Relaxed structures: TiW2NbO8

Films of TiW2NbO8 were cut with (010) or (100) faces. Each has the bulk's composition, and bare surfaces. Indices refer to the conventional cell of the ordered crystal (Cmmm). The in-plane lattice was held at the bulk's, and all atoms relaxed.

TiW2NbO8 (Cmmm), relaxed in r2SCAN:
{"group": "Cmmm", "cell": {"a": 6.737, "b": 6.895, "c": 5.746}, "sites": [["Nb", "2b", 0, 0.5, 0], ["O", "4i", 0, 0.1969, 0], ["O", "4j", 0, 0.2221, 0.5], ["O", "8o", 0.2086, 0.5, 0.2477], ["Ti", "2c", 0, 0.5, 0.5], ["W", "4k", 0, 0, 0.2798]]}

TiW2NbO8 (Cmmm), relaxed in PBEsol:
{"group": "Cmmm", "cell": {"a": 6.735, "b": 6.879, "c": 5.718}, "sites": [["Nb", "2b", 0, 0.5, 0], ["O", "4i", 0, 0.1967, 0], ["O", "4j", 0, 0.221, 0.5], ["O", "8o", 0.2094, 0.5, 0.2476], ["Ti", "2c", 0, 0.5, 0.5], ["W", "4k", 0, 0, 0.2771]]}

The (010) surface of TiW2NbO8 (Cmmm), 10.3 Å film, relaxed in r2SCAN:
36
Lattice="6.7348 0 0 0 5.7479 0 0 0 22.9204" pbc="T T F"
O 3.367 2.874 6.451
O 3.367 0 6.752
O 1.373 1.435 7.883
O 5.362 1.435 7.883
W 3.367 1.575 7.903
W 3.367 4.173 7.903
O 1.373 4.313 7.883
O 5.362 4.313 7.883
Ti 0 2.874 8.069
Nb 0 0 8.262
O 3.367 0 9.346
O 3.367 2.874 9.458
O 0 2.874 9.903
O 0 0 10.142
Nb 3.367 0 11.46
O 1.968 1.438 11.46
O 4.767 1.438 11.46
W 0 1.645 11.46
Ti 3.367 2.874 11.46
W 0 4.103 11.46
O 1.968 4.31 11.46
O 4.767 4.31 11.46
O 0 0 12.779
O 0 2.874 13.017
O 3.367 2.874 13.463
O 3.367 0 13.574
Nb 0 0 14.659
Ti 0 2.874 14.852
O 1.373 1.435 15.038
O 5.362 1.435 15.038
W 3.367 1.575 15.017
W 3.367 4.173 15.017
O 1.373 4.313 15.038
O 5.362 4.313 15.038
O 3.367 0 16.168
O 3.367 2.874 16.469

The (010) surface of TiW2NbO8 (Cmmm), 10.3 Å film, relaxed in PBEsol:
36
Lattice="6.7355 0 0 0 5.7177 0 0 0 22.9204" pbc="T T F"
O 3.368 2.859 6.472
O 3.368 0 6.772
O 1.374 1.427 7.897
O 5.361 1.427 7.897
W 3.368 1.56 7.918
W 3.368 4.158 7.918
O 1.374 4.29 7.897
O 5.361 4.29 7.897
Ti 0 2.859 8.084
Nb 0 0 8.257
O 3.368 0 9.348
O 3.368 2.859 9.465
O 0 2.859 9.916
O 0 0 10.142
Nb 3.368 0 11.46
O 1.963 1.426 11.46
O 4.772 1.426 11.46
W 0 1.621 11.46
Ti 3.368 2.859 11.46
W 0 4.097 11.46
O 1.963 4.292 11.46
O 4.772 4.292 11.46
O 0 0 12.779
O 0 2.859 13.004
O 3.368 2.859 13.455
O 3.368 0 13.573
Nb 0 0 14.664
Ti 0 2.859 14.837
O 1.374 1.427 15.023
O 5.361 1.427 15.023
W 3.368 1.56 15.002
W 3.368 4.158 15.002
O 1.374 4.29 15.023
O 5.361 4.29 15.023
O 3.368 0 16.148
O 3.368 2.859 16.448

The (100) surface of TiW2NbO8 (Cmmm), 10.1 Å film, relaxed in r2SCAN:
36
Lattice="5.7479 0 0 0 6.8941 0 0 0 22.5579" pbc="T T F"
O 1.441 0 6.644
O 4.307 0 6.644
Nb 0 0 7.798
Ti 2.874 0 7.809
O 0 2.141 7.76
O 0 4.754 7.76
O 2.874 1.919 7.857
O 2.874 4.975 7.857
W 1.613 3.447 7.977
W 4.134 3.447 7.977
O 1.45 0 9.305
O 4.298 0 9.305
O 1.478 3.447 9.832
O 4.27 3.447 9.832
W 1.6 0 11.279
W 4.148 0 11.279
O 0 1.367 11.279
O 2.874 1.526 11.279
Nb 0 3.447 11.279
Ti 2.874 3.447 11.279
O 2.874 5.368 11.279
O 0 5.527 11.279
O 1.478 3.447 12.726
O 4.27 3.447 12.726
O 1.45 0 13.253
O 4.298 0 13.253
W 1.613 3.447 14.581
W 4.134 3.447 14.581
Ti 2.874 0 14.749
O 2.874 1.919 14.701
O 2.874 4.975 14.701
Nb 0 0 14.76
O 0 2.141 14.797
O 0 4.754 14.797
O 1.441 0 15.914
O 4.307 0 15.914

The (100) surface of TiW2NbO8 (Cmmm), 10.1 Å film, relaxed in PBEsol:
36
Lattice="5.7177 0 0 0 6.879 0 0 0 22.5579" pbc="T T F"
O 1.438 0 6.64
O 4.28 0 6.64
Nb 0 0 7.804
Ti 2.859 0 7.806
O 0 2.139 7.756
O 0 4.74 7.756
O 2.859 1.926 7.855
O 2.859 4.953 7.855
W 1.592 3.439 7.984
W 4.126 3.439 7.984
O 1.436 0 9.308
O 4.282 0 9.308
O 1.464 3.439 9.836
O 4.254 3.439 9.836
W 1.574 0 11.279
W 4.144 0 11.279
O 0 1.364 11.279
O 2.859 1.514 11.279
Nb 0 3.439 11.279
Ti 2.859 3.439 11.279
O 2.859 5.365 11.279
O 0 5.515 11.279
O 1.464 3.439 12.722
O 4.254 3.439 12.722
O 1.436 0 13.25
O 4.282 0 13.25
W 1.592 3.439 14.574
W 4.126 3.439 14.574
O 2.859 1.926 14.703
O 2.859 4.953 14.703
Nb 0 0 14.754
Ti 2.859 0 14.752
O 0 2.139 14.802
O 0 4.74 14.802
O 1.438 0 15.918
O 4.28 0 15.918
